Relaxed structures: Zr2NbSi2

Films of Zr2NbSi2 were cut with (100) or (101) faces. Each has the bulk's composition, and bare surfaces. Indices refer to the conventional cell of the ordered crystal (P4/mbm). The in-plane lattice was held at the bulk's, and all atoms relaxed.

The (100) surface of Zr2NbSi2 (P4/mbm), 10.3 Å film, relaxed in r2SCAN:
15
Lattice="6.8817 0 0 0 3.7492 0 0 0 22.2399" pbc="T T F"
Zr 4.741 0 6.626
Si 2.653 1.875 6.772
Nb 0.053 1.875 7.685
Si 4.322 1.875 8.53
Zr 2.232 0 8.862
Zr 5.671 0 9.924
Si 0.85 1.875 10.243
Nb 3.441 1.875 11.12
Si 6.032 1.875 11.997
Zr 1.211 0 12.316
Zr 4.649 0 13.378
Si 2.56 1.875 13.71
Nb 6.829 1.875 14.555
Si 4.229 1.875 15.468
Zr 2.14 0 15.614

The (100) surface of Zr2NbSi2 (P4/mbm), 10.3 Å film, relaxed in PBEsol:
15
Lattice="6.8372 0 0 0 3.7069 0 0 0 22.2399" pbc="T T F"
Zr 4.745 0 6.657
Si 2.64 1.853 6.778
Nb 0.052 1.853 7.717
Si 4.293 1.853 8.55
Zr 2.217 0 8.866
Zr 5.634 0 9.936
Si 0.849 1.853 10.246
Nb 3.419 1.853 11.12
Si 5.988 1.853 11.994
Zr 1.203 0 12.304
Zr 4.621 0 13.374
Si 2.544 1.853 13.69
Nb 6.785 1.853 14.523
Si 4.197 1.853 15.462
Zr 2.093 0 15.583

The (101) surface of Zr2NbSi2 (P4/mbm), 11.4 Å film, relaxed in r2SCAN:
35
Lattice="6.8817 0 0 0 7.8367 0 0 0 23.9098" pbc="T T F"
Zr 5.565 1.985 6.688
Si 2.489 6.184 6.656
Nb 6.872 6.947 7.194
Si 4.241 7.649 7.326
Zr 1.176 4.133 7.703
Si 0.914 1.389 8.1
Zr 4.636 4.985 8.089
Nb 3.465 2.124 8.695
Si 6.045 2.891 9.116
Zr 2.223 7.139 9.265
Zr 5.64 0.181 9.706
Si 2.591 4.413 9.903
Nb 6.881 5.182 10.293
Si 4.299 5.92 10.71
Zr 1.227 2.309 10.891
Zr 4.651 3.225 11.398
Si 0.849 7.457 11.544
Nb 3.441 0.368 11.955
Si 6.033 1.116 12.366
Zr 2.23 5.347 12.512
Zr 5.655 6.263 13.018
Si 2.583 2.652 13.2
Nb 0.001 3.39 13.617
Si 4.29 4.159 14.006
Zr 1.242 0.555 14.204
Zr 4.659 1.433 14.645
Si 0.837 5.681 14.794
Nb 3.417 6.448 15.215
Zr 2.246 3.587 15.821
Si 5.968 7.183 15.81
Zr 5.706 4.439 16.207
Si 2.64 0.924 16.584
Nb 0.009 1.625 16.715
Zr 1.316 6.587 17.222
Si 4.392 2.389 17.254

The (101) surface of Zr2NbSi2 (P4/mbm), 11.4 Å film, relaxed in PBEsol:
35
Lattice="6.8372 0 0 0 7.7775 0 0 0 23.9098" pbc="T T F"
Zr 5.534 1.959 6.739
Si 2.463 6.12 6.709
Nb 6.816 6.866 7.254
Si 4.208 7.585 7.393
Zr 1.164 4.077 7.737
Si 0.924 1.356 8.123
Zr 4.607 4.934 8.132
Nb 3.444 2.099 8.732
Si 6.006 2.859 9.149
Zr 2.208 7.074 9.297
Zr 5.608 0.168 9.731
Si 2.568 4.369 9.921
Nb 6.835 5.135 10.312
Si 4.274 5.873 10.727
Zr 1.221 2.282 10.898
Zr 4.619 3.199 11.404
Si 0.844 7.391 11.55
Nb 3.419 0.365 11.955
Si 5.993 1.116 12.36
Zr 2.218 5.308 12.506
Zr 5.616 6.226 13.012
Si 2.563 2.634 13.183
Nb 0.003 3.372 13.598
Si 4.269 4.138 13.989
Zr 1.229 0.562 14.178
Zr 4.629 1.434 14.613
Si 0.831 5.649 14.76
Nb 3.393 6.409 15.178
Zr 2.231 3.573 15.777
Si 5.914 7.151 15.787
Zr 5.674 4.43 16.173
Si 2.629 0.923 16.517
Nb 0.021 1.641 16.655
Si 4.374 2.388 17.201
Zr 1.303 6.548 17.171
